Hf2SSe3 (P3m1)

This crystal was built from Sn2SSe3 (P3m1; itself made from SnSe2 by substitution) by replacing Sn by Hf.

The geometry is from PBE+D3(BJ) (VASP, 450 eV cutoff) under symmetry constraints. Single-point runs followed with G0W0@PBE (ABINIT).

Computing times, on virtual CPUs of a shared server
Method | k-points | One run
PBE+D3(BJ) (VASP) | 8×8×2 | not given
r2SCAN (GPAW) | 8×8×2 | 3.5 min on 2 CPUs
B3LYP (PySCF) | 4×4×1 | not given
G0W0@PBE (ABINIT) | 4×4×1 | not given
One run is the wall time to compute the 6-atom cell from scratch, at fixed geometry with those k-points, plus any analysis of its bands, orbitals and charges, which differs between methods.

The G0W0@PBE gap is rough, as its k-mesh is coarse. The formation energy's elemental references include the S8 molecule.

Property | Method and value
Band gap (eV) | PBE+D3(BJ) gives 0.29, G0W0@PBE gives 0.99
Formation energy (eV/atom) | PBE+D3(BJ) gives −1.425
Volume per atom (Å³) | PBE+D3(BJ) gives 23.54
Bulk modulus (GPa) | PBE+D3(BJ) gives 38

The hybrid B3LYP in the program PySCF disagrees on the band gap, giving 1.57 eV.

The measured band gap is 1.349 eV at 300 K (Lin et al., 2022; on samples of about this composition whose sites are disordered), while G0W0@PBE gives 0.99 eV.

At 0 K, PBE+D3(BJ) finds a vibration that is very soft or unstable, though PBE+D3(BJ) in the program GPAW finds no imaginary vibration at the zone centre.

data_Hf2SSe3
_symmetry_space_group_name_H-M 'P3m1'
_symmetry_Int_Tables_number 156
_cell_length_a 3.686
_cell_length_b 3.686
_cell_length_c 12.002
_cell_angle_alpha 90
_cell_angle_beta 90
_cell_angle_gamma 120
loop_
_atom_site_label
_atom_site_fract_x
_atom_site_fract_y
_atom_site_fract_z
S1 0.3333 0.6667 0.3759
Se1 0.6667 0.3333 0.6265
Se2 0.3333 0.6667 0.8691
Se3 0.6667 0.3333 0.135
Hf1 0 0 0.002
Hf2 0 0 0.4915